Ti2SiV (P4/mmm)

Ti2SiV was built from Ti2SiGe (Pmm2; itself made from TiSi by substitution) by replacing Ge by V.

Method
PBEsol: plane-wave DFT (VASP), gave the structure
PET-OMat-S: machine-learned potential, relaxed for itself

Computing times, on virtual CPUs of a shared server
Method | k-points | One run
PBEsol (VASP) | 11×10×9 | 1.7 min on 1 CPU
PET-OMat-S | n/a | under 1 s on 1 CPU
One run is the wall time to compute the 4-atom cell from scratch, at fixed geometry with those k-points, plus any analysis of its bands, orbitals and charges, which differs between methods.

The cell's proportions changed by 26% as it relaxed. The density of states is a broadened average over interpolated bands, and can be 20% or more from the value at the Fermi level itself. In a related crystal, the mean Fermi velocity still moved on a denser k-mesh. The Fermi velocity is from interpolated bands, which at times puts it 10 to 20% too low.

Properties
Property | PBEsol | PET-OMat-S
Formation energy (eV/atom) | −0.460 | −0.421
Volume per atom (Å³) | 14.21 | 14.72
Bulk modulus (GPa) | n/a | 141
Density of states at E_F (states/eV per atom) | 1.05 | n/a
Mean Fermi velocity (10⁵ m/s) | 2.2 | n/a

It has no band gap in PBEsol, and the states at the Fermi level are mainly Ti d and V d.

Stability
At 0 K, PET-OMat-S finds no imaginary vibration in a supercell of 64 atoms.

Structure
The crystal is tetragonal (P4/mmm). Its primitive cell in extended XYZ format, in Å:
4
Lattice="4.0988 0 0 0 3.3839 0 0 0 4.0988" pbc="T T T"
Si 2.049 1.692 0.208
Ti 0 0 0.208
Ti 2.049 0 2.257
V 0 1.692 2.257